Relaxed structures: RhZnSn

Films of RhZnSn with (110) faces were cut to different thicknesses. Each has the bulk's composition, and bare surfaces. The in-plane lattice was held at the bulk's, and all atoms relaxed.

The (110) surface of RhZnSn (F-43m), 4.3 Å film, relaxed in r2SCAN:
6
Lattice="6.0765 0 0 0 4.2967 0 0 0 15.1388" pbc="T T F"
Sn 1.597 0 6.302
Zn 4.444 0 6.66
Rh 3.074 2.148 6.733
Rh 0.036 0 8.406
Zn 1.405 2.148 8.479
Sn 4.635 2.148 8.837

The (110) surface of RhZnSn (F-43m), 4.3 Å film, relaxed in PBEsol:
6
Lattice="6.0496 0 0 0 4.2777 0 0 0 15.1388" pbc="T T F"
Sn 1.581 0 6.33
Zn 4.434 0 6.656
Rh 3.059 2.139 6.709
Rh 0.034 0 8.43
Zn 1.41 2.139 8.483
Sn 4.606 2.139 8.809

The (110) surface of RhZnSn (F-43m), 6.4 Å film, relaxed in r2SCAN:
9
Lattice="6.0765 0 0 0 4.2967 0 0 0 17.2777" pbc="T T F"
Sn 1.54 0 6.488
Rh 3.047 2.148 6.53
Zn 4.471 0 6.647
Rh 0.025 0 8.639
Zn 1.608 2.148 8.639
Sn 4.558 2.148 8.639
Zn 4.471 0 10.631
Rh 3.047 2.148 10.748
Sn 1.54 0 10.79

The (110) surface of RhZnSn (F-43m), 6.4 Å film, relaxed in PBEsol:
9
Lattice="6.0496 0 0 0 4.2777 0 0 0 17.2777" pbc="T T F"
Sn 1.531 0 6.495
Rh 3.032 2.139 6.538
Zn 4.459 0 6.639
Rh 0.024 0 8.639
Zn 1.593 2.139 8.639
Sn 4.539 2.139 8.639
Zn 4.459 0 10.638
Rh 3.032 2.139 10.739
Sn 1.531 0 10.783

The (110) surface of RhZnSn (F-43m), 8.6 Å film, relaxed in r2SCAN:
12
Lattice="6.0765 0 0 0 4.2967 0 0 0 19.4165" pbc="T T F"
Sn 1.577 0 6.434
Zn 4.447 0 6.622
Rh 3.049 2.148 6.579
Rh 0.011 0 8.523
Zn 1.566 2.148 8.638
Sn 4.542 2.148 8.714
Sn 1.503 0 10.702
Zn 4.604 0 10.779
Rh 3.049 2.148 10.894
Rh 0.011 0 12.838
Zn 1.409 2.148 12.795
Sn 4.616 2.148 12.983

The (110) surface of RhZnSn (F-43m), 8.6 Å film, relaxed in PBEsol:
12
Lattice="6.0496 0 0 0 4.2777 0 0 0 19.4165" pbc="T T F"
Sn 1.571 0 6.449
Zn 4.437 0 6.612
Rh 3.038 2.139 6.591
Rh 0.005 0 8.528
Zn 1.554 2.139 8.644
Sn 4.519 2.139 8.722
Sn 1.494 0 10.694
Zn 4.578 0 10.772
Rh 3.03 2.139 10.888
Rh 0.013 0 12.825
Zn 1.412 2.139 12.804
Sn 4.595 2.139 12.967

The (110) surface of RhZnSn (F-43m), 10.7 Å film, relaxed in r2SCAN:
15
Lattice="6.0765 0 0 0 4.2967 0 0 0 21.5554" pbc="T T F"
Sn 1.567 0 6.441
Zn 4.451 0 6.638
Rh 3.051 2.148 6.59
Rh 0.022 0 8.561
Zn 1.544 2.148 8.613
Sn 4.58 2.148 8.691
Sn 1.479 0 10.778
Zn 4.573 0 10.778
Rh 3.014 2.148 10.778
Zn 1.544 2.148 12.943
Sn 4.58 2.148 12.865
Rh 0.022 0 12.994
Zn 4.451 0 14.917
Rh 3.051 2.148 14.965
Sn 1.567 0 15.114

The (110) surface of RhZnSn (F-43m), 10.7 Å film, relaxed in PBEsol:
15
Lattice="6.0496 0 0 0 4.2777 0 0 0 21.5554" pbc="T T F"
Sn 1.561 0 6.463
Zn 4.441 0 6.637
Rh 3.04 2.139 6.604
Rh 0.019 0 8.572
Zn 1.534 2.139 8.624
Sn 4.557 2.139 8.701
Sn 1.469 0 10.778
Zn 4.55 0 10.778
Rh 2.998 2.139 10.778
Zn 1.534 2.139 12.932
Sn 4.557 2.139 12.854
Rh 0.019 0 12.983
Zn 4.441 0 14.919
Rh 3.04 2.139 14.951
Sn 1.561 0 15.092
